Relaxed structures: AuCu2SbS4

A uniaxial stress strained AuCu2SbS4 along [001]. Positive strain is tensile. Indices refer to the conventional cell of the ordered crystal (I-42m). The atoms and the rest of the lattice relaxed, so that the only stress is the imposed one.

AuCu2SbS4 (I-42m), relaxed in HSE06:
{"group": "I-42m", "cell": {"a": 5.577, "c": 10.756}, "sites": [["Au", "2a", 0, 0, 0], ["Cu", "4d", 0, 0.5, 0.25], ["S", "8i", 0.2404, 0.2404, 0.6348], ["Sb", "2b", 0, 0, 0.5]]}

AuCu2SbS4 (I-42m), relaxed in HSEsol:
{"group": "I-42m", "cell": {"a": 5.5, "c": 10.643}, "sites": [["Au", "2a", 0, 0, 0], ["Cu", "4d", 0, 0.5, 0.25], ["S", "8i", 0.2423, 0.2423, 0.636], ["Sb", "2b", 0, 0, 0.5]]}

AuCu2SbS4 (I-42m), -2% uniaxial strain along [001], relaxed in r2SCAN:
{"group": "I-42m", "cell": {"a": 5.573, "c": 10.599}, "sites": [["Au", "2a", 0, 0, 0], ["Cu", "4d", 0, 0.5, 0.25], ["S", "8i", 0.2448, 0.2448, 0.6391], ["Sb", "2b", 0, 0, 0.5]]}

AuCu2SbS4 (I-42m), -2% uniaxial strain along [001], relaxed in PBEsol:
{"group": "I-42m", "cell": {"a": 5.508, "c": 10.6}, "sites": [["Au", "2a", 0, 0, 0], ["Cu", "4d", 0, 0.5, 0.25], ["S", "8i", 0.2497, 0.2497, 0.1408], ["Sb", "2b", 0, 0, 0.5]]}

AuCu2SbS4 (I-42m), -2% uniaxial strain along [001], relaxed in HSE06:
{"group": "I-42m", "cell": {"a": 5.619, "c": 10.549}, "sites": [["Au", "2a", 0, 0, 0], ["Cu", "4d", 0, 0.5, 0.25], ["S", "8i", 0.2402, 0.2402, 0.6354], ["Sb", "2b", 0, 0, 0.5]]}

AuCu2SbS4 (I-42m), -2% uniaxial strain along [001], relaxed in HSEsol:
{"group": "I-42m", "cell": {"a": 5.543, "c": 10.436}, "sites": [["Au", "2a", 0, 0, 0], ["Cu", "4d", 0, 0.5, 0.25], ["S", "8i", 0.2421, 0.2421, 0.6365], ["Sb", "2b", 0, 0, 0.5]]}

AuCu2SbS4 (I-42m), -1% uniaxial strain along [001], relaxed in PBEsol:
{"group": "I-42m", "cell": {"a": 5.486, "c": 10.708}, "sites": [["Au", "2a", 0, 0, 0], ["Cu", "4d", 0, 0.5, 0.25], ["S", "8i", 0.2495, 0.2495, 0.1406], ["Sb", "2b", 0, 0, 0.5]]}

AuCu2SbS4 (I-42m), -1% uniaxial strain along [001], relaxed in HSE06:
{"group": "I-42m", "cell": {"a": 5.597, "c": 10.657}, "sites": [["Au", "2a", 0, 0, 0], ["Cu", "4d", 0, 0.5, 0.25], ["S", "8i", 0.2403, 0.2403, 0.6351], ["Sb", "2b", 0, 0, 0.5]]}

AuCu2SbS4 (I-42m), -1% uniaxial strain along [001], relaxed in HSEsol:
{"group": "I-42m", "cell": {"a": 5.521, "c": 10.543}, "sites": [["Au", "2a", 0, 0, 0], ["Cu", "4d", 0, 0.5, 0.25], ["S", "8i", 0.2422, 0.2422, 0.6363], ["Sb", "2b", 0, 0, 0.5]]}

AuCu2SbS4 (I-42m), +1% uniaxial strain along [001], relaxed in PBEsol:
{"group": "I-42m", "cell": {"a": 5.44, "c": 10.925}, "sites": [["Au", "2a", 0, 0, 0], ["Cu", "4d", 0, 0.5, 0.25], ["S", "8i", 0.2491, 0.2491, 0.1404], ["Sb", "2b", 0, 0, 0.5]]}

AuCu2SbS4 (I-42m), +1% uniaxial strain along [001], relaxed in HSE06:
{"group": "I-42m", "cell": {"a": 5.554, "c": 10.872}, "sites": [["Au", "2a", 0, 0, 0], ["Cu", "4d", 0, 0.5, 0.25], ["S", "8i", 0.2405, 0.2405, 0.6345], ["Sb", "2b", 0, 0, 0.5]]}

AuCu2SbS4 (I-42m), +1% uniaxial strain along [001], relaxed in HSEsol:
{"group": "I-42m", "cell": {"a": 5.477, "c": 10.756}, "sites": [["Au", "2a", 0, 0, 0], ["Cu", "4d", 0, 0.5, 0.25], ["S", "8i", 0.2423, 0.2423, 0.6357], ["Sb", "2b", 0, 0, 0.5]]}

AuCu2SbS4 (I-42m), +2% uniaxial strain along [001], relaxed in PBEsol:
{"group": "I-42m", "cell": {"a": 5.418, "c": 11.033}, "sites": [["Au", "2a", 0, 0, 0], ["Cu", "4d", 0, 0.5, 0.25], ["S", "8i", 0.2488, 0.2488, 0.1403], ["Sb", "2b", 0, 0, 0.5]]}

AuCu2SbS4 (I-42m), +2% uniaxial strain along [001], relaxed in HSE06:
{"group": "I-42m", "cell": {"a": 5.533, "c": 10.98}, "sites": [["Au", "2a", 0, 0, 0], ["Cu", "4d", 0, 0.5, 0.25], ["S", "8i", 0.2406, 0.2406, 0.6342], ["Sb", "2b", 0, 0, 0.5]]}

AuCu2SbS4 (I-42m), +2% uniaxial strain along [001], relaxed in HSEsol:
{"group": "I-42m", "cell": {"a": 5.456, "c": 10.862}, "sites": [["Au", "2a", 0, 0, 0], ["Cu", "4d", 0, 0.5, 0.25], ["S", "8i", 0.2424, 0.2424, 0.6354], ["Sb", "2b", 0, 0, 0.5]]}

AuCu2SbS4 (I-42m), +2% uniaxial strain along [001], other dimensions held, relaxed in r2SCAN:
{"group": "I-42m", "cell": {"a": 5.527, "c": 11.032}, "sites": [["Au", "2a", 0, 0, 0], ["Cu", "4d", 0, 0.5, 0.25], ["S", "8i", 0.245, 0.245, 0.6382], ["Sb", "2b", 0, 0, 0.5]]}

AuCu2SbS4 (I-42m), +2% uniaxial strain along [001], other dimensions held, relaxed in PBEsol:
{"group": "I-42m", "cell": {"a": 5.463, "c": 11.033}, "sites": [["Au", "2a", 0, 0, 0], ["Cu", "4d", 0, 0.5, 0.25], ["S", "8i", 0.2488, 0.2488, 0.1401], ["Sb", "2b", 0, 0, 0.5]]}

AuCu2SbS4 (I-42m), +2% uniaxial strain along [001], other dimensions held, relaxed in HSE06:
{"group": "I-42m", "cell": {"a": 5.575, "c": 10.98}, "sites": [["Au", "2a", 0, 0, 0], ["Cu", "4d", 0, 0.5, 0.25], ["S", "8i", 0.24, 0.24, 0.6338], ["Sb", "2b", 0, 0, 0.5]]}

AuCu2SbS4 (I-42m), +2% uniaxial strain along [001], other dimensions held, relaxed in HSEsol:
{"group": "I-42m", "cell": {"a": 5.499, "c": 10.862}, "sites": [["Au", "2a", 0, 0, 0], ["Cu", "4d", 0, 0.5, 0.25], ["S", "8i", 0.242, 0.242, 0.6351], ["Sb", "2b", 0, 0, 0.5]]}
